Computed properties of Hf3Ti4N7 (R-3m)

The starting structure is that of TiN (Fm-3m), with 3/7 of the Ti replaced by Hf in one ordered arrangement.

Structure relaxed by PBE in the program VASP. Relaxed separately: the machine-learned potential PET-MAD-S 1.6.

Computing times, on virtual CPUs of a shared server
Method | k-points | One run
PBE (VASP) | 11×11×11 | 2.6 min on 12 CPUs
r2SCAN (VASP) | 11×11×11 | 7.5 min on 16 CPUs
PET-MAD-S 1.6 | n/a | under 1 s on 1 CPU
One run is the wall time to compute the 14-atom cell from scratch, at fixed geometry with those k-points, plus any analysis of its bands, orbitals and charges, which differs between methods.

The density of states is a broadened average over interpolated bands, and can be 20% or more from the value at the Fermi level itself. The k-mesh alone can make changes of about 3% in the density of states, so its trend here is hardly resolved.

Trigonal, R-3m (No. 166, hexagonal axes), with a = 3.102 Å, c = 52.998 Å
N 6c (0, 0, 0.3589), 6c (0, 0, 0.0757), 6c (0, 0, 0.2119), 3b (0, 0, 1/2)
Ti 6c (0, 0, 0.4324), 6c (0, 0, 0.1439)
Hf 3a (0, 0, 0), 6c (0, 0, 0.2824)

At 0 K, PET-MAD-S 1.6 finds no imaginary vibration in a supercell of 56 atoms.

Property | Method and value
Formation energy (eV/atom) | PBE gives −1.713, PET-MAD-S 1.6 gives −1.934
Volume per atom (Å³) | PBE gives 10.52, PET-MAD-S 1.6 gives 10.44
Bulk modulus (GPa) | PET-MAD-S 1.6 gives 245
Density of states within 0.4 eV of E_F (states/eV per atom) | PBE gives 0.38

It has no band gap in PBE, and the states at the Fermi level are mainly Ti d and Hf d.